Relaxed structures: LaPdSb

In LaPdSb, every Sb atom was replaced by P or As. Each began in the structure of LaPdSb, and the atoms and the lattice relaxed within its symmetry.

LaPdSb (F-43m), relaxed in AM05 (Quantum ESPRESSO):
{"group": "F-43m", "cell": {"a": 6.752}, "sites": [["La", "4a", 0, 0, 0], ["Pd", "4c", 0.25, 0.25, 0.25], ["Sb", "4b", 0, 0, 0.5]]}

LaPdSb (F-43m), relaxed in SCAN+rVV10 (VASP):
{"group": "F-43m", "cell": {"a": 6.769}, "sites": [["La", "4a", 0, 0, 0], ["Pd", "4c", 0.25, 0.25, 0.25], ["Sb", "4b", 0, 0, 0.5]]}

LaPdSb (F-43m), relaxed in rSCAN (GPAW):
{"group": "F-43m", "cell": {"a": 6.833}, "sites": [["La", "4a", 0, 0, 0], ["Pd", "4c", 0.25, 0.25, 0.25], ["Sb", "4b", 0, 0, 0.5]]}

LaPdP (F-43m), unstable to distortion according to a learned potential, relaxed in PBEsol (our DFT code):
{"group": "F-43m", "cell": {"a": 6.43}, "sites": [["La", "4a", 0, 0, 0], ["P", "4b", 0, 0, 0.5], ["Pd", "4c", 0.25, 0.25, 0.25]]}

LaPdP (F-43m), unstable to distortion according to a learned potential, relaxed in r2SCAN (our DFT code):
{"group": "F-43m", "cell": {"a": 6.504}, "sites": [["La", "4a", 0, 0, 0], ["P", "4b", 0, 0, 0.5], ["Pd", "4c", 0.25, 0.25, 0.25]]}

LaPdP (F-43m), unstable to distortion according to a learned potential, relaxed in AM05 (Quantum ESPRESSO):
{"group": "F-43m", "cell": {"a": 6.436}, "sites": [["La", "4a", 0, 0, 0], ["P", "4b", 0, 0, 0.5], ["Pd", "4c", 0.25, 0.25, 0.25]]}

LaPdP (F-43m), unstable to distortion according to a learned potential, relaxed in SCAN+rVV10 (VASP):
{"group": "F-43m", "cell": {"a": 6.474}, "sites": [["La", "4a", 0, 0, 0], ["P", "4b", 0, 0, 0.5], ["Pd", "4c", 0.25, 0.25, 0.25]]}

LaPdP (F-43m), unstable to distortion according to a learned potential, relaxed in rSCAN (GPAW):
{"group": "F-43m", "cell": {"a": 6.51}, "sites": [["La", "4a", 0, 0, 0], ["P", "4b", 0, 0, 0.5], ["Pd", "4c", 0.25, 0.25, 0.25]]}

LaPdAs (F-43m), relaxed in PBEsol (our DFT code):
{"group": "F-43m", "cell": {"a": 6.531}, "sites": [["As", "4b", 0, 0, 0.5], ["La", "4a", 0, 0, 0], ["Pd", "4c", 0.25, 0.25, 0.25]]}

LaPdAs (F-43m), relaxed in r2SCAN (our DFT code):
{"group": "F-43m", "cell": {"a": 6.603}, "sites": [["As", "4b", 0, 0, 0.5], ["La", "4a", 0, 0, 0], ["Pd", "4c", 0.25, 0.25, 0.25]]}

LaPdAs (F-43m), relaxed in AM05 (Quantum ESPRESSO):
{"group": "F-43m", "cell": {"a": 6.541}, "sites": [["As", "4b", 0, 0, 0.5], ["La", "4a", 0, 0, 0], ["Pd", "4c", 0.25, 0.25, 0.25]]}

LaPdAs (F-43m), relaxed in SCAN+rVV10 (VASP):
{"group": "F-43m", "cell": {"a": 6.569}, "sites": [["As", "4b", 0, 0, 0.5], ["La", "4a", 0, 0, 0], ["Pd", "4c", 0.25, 0.25, 0.25]]}

LaPdAs (F-43m), held on the lattice of LaPdSb, relaxed in HSE06 (our DFT code):
{"group": "F-43m", "cell": {"a": 6.81}, "sites": [["As", "4b", 0, 0, 0.5], ["La", "4a", 0, 0, 0], ["Pd", "4c", 0.25, 0.25, 0.25]]}

LaPdAs (F-43m), held on the lattice of LaPdSb, relaxed in PBEsol (our DFT code):
{"group": "F-43m", "cell": {"a": 6.746}, "sites": [["As", "4b", 0, 0, 0.5], ["La", "4a", 0, 0, 0], ["Pd", "4c", 0.25, 0.25, 0.25]]}

LaPdAs (F-43m), held on the lattice of LaPdSb, relaxed in r2SCAN (our DFT code):
{"group": "F-43m", "cell": {"a": 6.83}, "sites": [["As", "4b", 0, 0, 0.5], ["La", "4a", 0, 0, 0], ["Pd", "4c", 0.25, 0.25, 0.25]]}

LaPdAs (F-43m), held on the lattice of LaPdSb, relaxed in AM05 (Quantum ESPRESSO):
{"group": "F-43m", "cell": {"a": 6.752}, "sites": [["As", "4b", 0, 0, 0.5], ["La", "4a", 0, 0, 0], ["Pd", "4c", 0.25, 0.25, 0.25]]}

LaPdAs (F-43m), held on the lattice of LaPdSb, relaxed in SCAN+rVV10 (VASP):
{"group": "F-43m", "cell": {"a": 6.769}, "sites": [["As", "4b", 0, 0, 0.5], ["La", "4a", 0, 0, 0], ["Pd", "4c", 0.25, 0.25, 0.25]]}

LaPdAs (F-43m), held on the lattice of LaPdSb, relaxed in rSCAN (GPAW):
{"group": "F-43m", "cell": {"a": 6.833}, "sites": [["As", "4b", 0, 0, 0.5], ["La", "4a", 0, 0, 0], ["Pd", "4c", 0.25, 0.25, 0.25]]}
